Relaxed structures: Fe2Ni9As

In Fe2Ni9As, one As atom in 4 was replaced by Sn or Bi. All runs used one cell of 48 atoms, in which the atoms and the lattice relaxed.

Sn substituting for As in Fe2Ni9As (P4/mmm), 1 in 4, spin-polarized, relaxed in PBEsol:
{"group": "I4/mmm", "cell": {"a": 7.037, "c": 21.13}, "sites": [["As", "2b", 0, 0, 0.5], ["As", "4c", 0, 0.5, 0], ["Fe", "4e", 0, 0, 0.167], ["Fe", "4e", 0, 0, 0.3312], ["Fe", "8g", 0, 0.5, 0.1693], ["Ni", "8h", 0.2414, 0.2414, 0.5], ["Ni", "16m", 0.25, 0.25, 0.1681], ["Ni", "16n", 0, 0.2488, 0.4127], ["Ni", "16n", 0, 0.2493, 0.2498], ["Ni", "16n", 0, 0.256, 0.0868], ["Sn", "2a", 0, 0, 0]]}

Sn substituting for As in Fe2Ni9As (P4/mmm), 1 in 4, spin-polarized, relaxed in r2SCAN:
{"group": "I4/mmm", "cell": {"a": 7.081, "c": 21.271}, "sites": [["As", "2b", 0, 0, 0.5], ["As", "4c", 0, 0.5, 0], ["Fe", "4e", 0, 0, 0.1669], ["Fe", "4e", 0, 0, 0.3312], ["Fe", "8g", 0, 0.5, 0.1693], ["Ni", "8h", 0.2422, 0.2422, 0.5], ["Ni", "16m", 0.2498, 0.2498, 0.3322], ["Ni", "16n", 0, 0.2488, 0.4129], ["Ni", "16n", 0, 0.2492, 0.2497], ["Ni", "16n", 0, 0.256, 0.0867], ["Sn", "2a", 0, 0, 0]]}

Bi substituting for As in Fe2Ni9As (P4/mmm), 1 in 4, spin-polarized, relaxed in PBEsol:
{"group": "I4/mmm", "cell": {"a": 7.051, "c": 21.221}, "sites": [["As", "2b", 0, 0, 0.5], ["As", "4c", 0, 0.5, 0], ["Bi", "2a", 0, 0, 0], ["Fe", "4e", 0, 0, 0.1675], ["Fe", "4e", 0, 0, 0.3308], ["Fe", "8g", 0, 0.5, 0.1701], ["Ni", "8h", 0.237, 0.237, 0.5], ["Ni", "16m", 0.25, 0.25, 0.3315], ["Ni", "16n", 0, 0.2483, 0.4119], ["Ni", "16n", 0, 0.249, 0.2498], ["Ni", "16n", 0, 0.259, 0.088]]}

Bi substituting for As in Fe2Ni9As (P4/mmm), 1 in 4, spin-polarized, relaxed in r2SCAN:
{"group": "I4/mmm", "cell": {"a": 7.094, "c": 21.374}, "sites": [["As", "2b", 0, 0, 0.5], ["As", "4c", 0, 0.5, 0], ["Bi", "2a", 0, 0, 0], ["Fe", "4e", 0, 0, 0.1675], ["Fe", "4e", 0, 0, 0.3309], ["Fe", "8g", 0, 0.5, 0.1701], ["Ni", "8h", 0.2376, 0.2376, 0.5], ["Ni", "16m", 0.2497, 0.2497, 0.3318], ["Ni", "16n", 0, 0.2484, 0.412], ["Ni", "16n", 0, 0.249, 0.2497], ["Ni", "16n", 0, 0.259, 0.0881]]}
